Relaxed structures: Pt5InAs

One point defect at a time was put into Pt5InAs: In-on-As antisite; Pt-on-As antisite. The perfect cell has 28 atoms. Its lattice was held, and the atoms relaxed.

A neutral In-on-As antisite in Pt5InAs (P4/mmm), 28-atom cell, relaxed in PBE (VASP):
{"group": "I4/mmm", "cell": {"a": 8.118, "c": 14.308}, "sites": [["As", "2b", 0, 0, 0.5], ["As", "4c", 0, 0.5, 0], ["In", "2a", 0, 0, 0], ["In", "8f", 0.25, 0.25, 0.25], ["Pt", "4d", 0, 0.5, 0.25], ["Pt", "4e", 0, 0, 0.249], ["Pt", "16n", 0, 0.2479, 0.3931], ["Pt", "16n", 0, 0.2579, 0.1124]]}

A neutral Pt-on-As antisite in Pt5InAs (P4/mmm), 28-atom cell, relaxed in PBE (VASP):
{"group": "I4/mmm", "cell": {"a": 8.118, "c": 14.308}, "sites": [["As", "2b", 0, 0, 0.5], ["As", "4c", 0, 0.5, 0], ["In", "8f", 0.25, 0.25, 0.25], ["Pt", "2a", 0, 0, 0], ["Pt", "4d", 0, 0.5, 0.25], ["Pt", "4e", 0, 0, 0.2507], ["Pt", "16n", 0, 0.249, 0.3938], ["Pt", "16n", 0, 0.2542, 0.1128]]}
